Relaxed structures: InGaAl2O6

The Al and Ga atoms of InGaAl2O6 were arranged in different patterns on the sites that they share. All patterns used one cell of 20 atoms with 6 of these sites, and the atoms and the lattice relaxed.

InGaAl2O6 (R3), R3 order with 25% unlike pairs, relaxed in r2SCAN (VASP):
{"group": "R3", "cell": {"a": 4.997, "c": 13.564}, "sites": [["Al", "3a", 0, 0, 0.1531], ["Al", "3a", 0, 0, 0.8477], ["Ga", "3a", 0, 0, 0.6405], ["In", "3a", 0, 0, 0.3656], ["O", "9b", 0.021, 0.3973, 0.4208], ["O", "9b", 0.0221, 0.6697, 0.9102]]}

InGaAl2O6 (R3), R3 order with 25% unlike pairs, relaxed in PBEsol (VASP):
{"group": "R3", "cell": {"a": 5.008, "c": 13.561}, "sites": [["Al", "3a", 0, 0, 0.1531], ["Al", "3a", 0, 0, 0.8479], ["Ga", "3a", 0, 0, 0.6399], ["In", "3a", 0, 0, 0.3659], ["O", "9b", 0.0216, 0.3972, 0.4206], ["O", "9b", 0.0225, 0.6694, 0.9104]]}

InGaAl2O6 (R3), R3 order with 88% unlike pairs, relaxed in r2SCAN (VASP):
{"group": "R3", "cell": {"a": 5.019, "c": 26.769}, "sites": [["Al", "3a", 0, 0, 0.074], ["Al", "3a", 0, 0, 0.1772], ["Al", "3a", 0, 0, 0.6765], ["Al", "3a", 0, 0, 0.9248], ["Ga", "3a", 0, 0, 0.4243], ["Ga", "3a", 0, 0, 0.5722], ["In", "3a", 0, 0, 0.3171], ["In", "3a", 0, 0, 0.8167], ["O", "9b", 0.0029, 0.3452, 0.0439], ["O", "9b", 0.0105, 0.3671, 0.5445], ["O", "9b", 0.0198, 0.6185, 0.2921], ["O", "9b", 0.0342, 0.6283, 0.7919]]}

InGaAl2O6 (R3), R3 order with 88% unlike pairs, relaxed in PBEsol (VASP):
{"group": "R3", "cell": {"a": 5.028, "c": 26.788}, "sites": [["Al", "3a", 0, 0, 0.0752], ["Al", "3a", 0, 0, 0.3235], ["Al", "3a", 0, 0, 0.8226], ["Al", "3a", 0, 0, 0.9262], ["Ga", "3a", 0, 0, 0.4281], ["Ga", "3a", 0, 0, 0.5755], ["In", "3a", 0, 0, 0.1835], ["In", "3a", 0, 0, 0.6828], ["O", "9b", 0.0127, 0.3371, 0.2895], ["O", "9b", 0.034, 0.3447, 0.7888], ["O", "9b", 0.0678, 0.7141, 0.0411], ["O", "9b", 0.0724, 0.7047, 0.5414]]}

InGaAl2O6 (R3), R3 order with 75% unlike pairs, relaxed in r2SCAN (VASP):
{"group": "R3", "cell": {"a": 5.026, "c": 13.414}, "sites": [["Al", "3a", 0, 0, 0.6452], ["Al", "3a", 0, 0, 0.8513], ["Ga", "3a", 0, 0, 0.1492], ["In", "3a", 0, 0, 0.3632], ["O", "9b", 0.0035, 0.6598, 0.9129], ["O", "9b", 0.0335, 0.2972, 0.7507]]}

InGaAl2O6 (R3), R3 order with 75% unlike pairs, relaxed in PBEsol (VASP):
{"group": "R3", "cell": {"a": 5.035, "c": 13.424}, "sites": [["Al", "3a", 0, 0, 0.645], ["Al", "3a", 0, 0, 0.8518], ["Ga", "3a", 0, 0, 0.1488], ["In", "3a", 0, 0, 0.3632], ["O", "9b", 0.0045, 0.6599, 0.913], ["O", "9b", 0.0332, 0.2971, 0.7508]]}

InGaAl2O6 (R3), R3 order with 62% unlike pairs, relaxed in r2SCAN (VASP):
{"group": "R3", "cell": {"a": 5.007, "c": 26.918}, "sites": [["Al", "3a", 0, 0, 0.0774], ["Al", "3a", 0, 0, 0.4256], ["Al", "3a", 0, 0, 0.5748], ["Al", "3a", 0, 0, 0.8223], ["Ga", "3a", 0, 0, 0.3218], ["Ga", "3a", 0, 0, 0.9265], ["In", "3a", 0, 0, 0.1825], ["In", "3a", 0, 0, 0.6846], ["O", "9b", 0.0204, 0.3423, 0.7887], ["O", "9b", 0.0342, 0.3563, 0.2884], ["O", "9b", 0.0669, 0.7132, 0.0438], ["O", "9b", 0.0677, 0.7153, 0.5406]]}

InGaAl2O6 (R3), R3 order with 62% unlike pairs, relaxed in PBEsol (VASP):
{"group": "R3", "cell": {"a": 5.016, "c": 26.925}, "sites": [["Al", "3a", 0, 0, 0.0775], ["Al", "3a", 0, 0, 0.4257], ["Al", "3a", 0, 0, 0.5748], ["Al", "3a", 0, 0, 0.8223], ["Ga", "3a", 0, 0, 0.3216], ["Ga", "3a", 0, 0, 0.9268], ["In", "3a", 0, 0, 0.1825], ["In", "3a", 0, 0, 0.6847], ["O", "9b", 0.021, 0.343, 0.7887], ["O", "9b", 0.0343, 0.3567, 0.2884], ["O", "9b", 0.0668, 0.7125, 0.0437], ["O", "9b", 0.0678, 0.7148, 0.5405]]}
